Relaxed structures: Sr2AgCuAs2

In Sr2AgCuAs2, a fraction x of the As atoms was replaced by Bi. Every composition used one cell of 12 atoms with 4 of these sites, and the atoms and the lattice relaxed.

Sr2AgCuAs2 (Amm2), relaxed in r2SCAN (VASP):
{"group": "Amm2", "cell": {"a": 8.471, "b": 4.409, "c": 7.635}, "sites": [["Ag", "2b", 0.5, 0, 0.3333], ["As", "2a", 0, 0, "1/3"], ["As", "2b", 0.5, 0, 0.6667], ["Cu", "2a", 0, 0, 0.6667], ["Sr", "4c", 0.2473, 0, 0]]}

Sr2AgCuAs2 (Amm2), relaxed in PBEsol (GPAW):
{"group": "Amm2", "cell": {"a": 8.375, "b": 4.373, "c": 7.571}, "sites": [["Ag", "2b", 0.5, 0, 0.3332], ["As", "2a", 0, 0, 0.3334], ["As", "2b", 0.5, 0, 0.6667], ["Cu", "2a", 0, 0, 0.6667], ["Sr", "4c", 0.2469, 0, 0]]}

Sr4Ag2Cu2BiAs3 (Imm2), relaxed in PBEsol (GPAW):
{"group": "Imm2", "cell": {"a": 4.473, "b": 16.879, "c": 7.773}, "sites": [["Ag", "2a", 0, 0, 0.3549], ["Ag", "2b", 0, 0.5, 0.3161], ["As", "2a", 0, 0, 0.6725], ["As", "4d", 0, 0.2489, 0.3325], ["Bi", "2b", 0, 0.5, 0.6641], ["Cu", "4d", 0, 0.2531, 0.6661], ["Sr", "4d", 0, 0.1302, 0.9911], ["Sr", "4d", 0, 0.3701, 0.0064]]}

Sr2AgCuBiAs (Cm), relaxed in PBEsol (GPAW):
{"group": "Cm", "cell": {"a": 18.795, "b": 4.542, "c": 7.918, "beta": 114.87}, "sites": [["Ag", "2a", 0.2459, 0.5, 0.3906], ["Ag", "2a", 0.2573, 0, 0.9395], ["As", "2a", 0.2497, 0.5, 0.0772], ["As", "2a", 0.4986, 0.5, 0.6674], ["Bi", "2a", 0.0019, 0.5, 0.1706], ["Bi", "2a", 0.2461, 0, 0.5811], ["Cu", "2a", 0.0033, 0, 0.3613], ["Cu", "2a", 0.4969, 0, 0.8133], ["Sr", "2a", 0.123, 0.5, 0.6418], ["Sr", "2a", 0.1243, 0, 0.1045], ["Sr", "2a", 0.3765, 0.5, 0.873], ["Sr", "2a", 0.3765, 0, 0.3798]]}

Sr4Ag2Cu2Bi3As (Imm2), relaxed in PBEsol (GPAW):
{"group": "Imm2", "cell": {"a": 4.662, "b": 17.081, "c": 8.096}, "sites": [["Ag", "4d", 0, 0.2612, 0.3343], ["As", "2a", 0, 0, 0.3337], ["Bi", "2b", 0, 0.5, 0.3306], ["Bi", "4d", 0, 0.2467, 0.6667], ["Cu", "2a", 0, 0, 0.6422], ["Cu", "2b", 0, 0.5, 0.684], ["Sr", "4d", 0, 0.1205, 0.0159], ["Sr", "4d", 0, 0.3792, 0.9879]]}

Sr2AgCuBi2 (Amm2), relaxed in r2SCAN (VASP):
{"group": "Amm2", "cell": {"a": 8.825, "b": 4.783, "c": 8.278}, "sites": [["Ag", "2b", 0.5, 0, 0.3331], ["Bi", "2a", 0, 0, 0.3334], ["Bi", "2b", 0.5, 0, 0.6666], ["Cu", "2a", 0, 0, 0.6669], ["Sr", "4c", 0.2479, 0, 0]]}

Sr2AgCuBi2 (Amm2), relaxed in PBEsol (GPAW):
{"group": "Amm2", "cell": {"a": 8.665, "b": 4.742, "c": 8.203}, "sites": [["Ag", "2b", 0.5, 0, 0.3331], ["Bi", "2a", 0, 0, 0.3334], ["Bi", "2b", 0.5, 0, 0.6666], ["Cu", "2a", 0, 0, 0.6669], ["Sr", "4c", 0.2476, 0, 0]]}
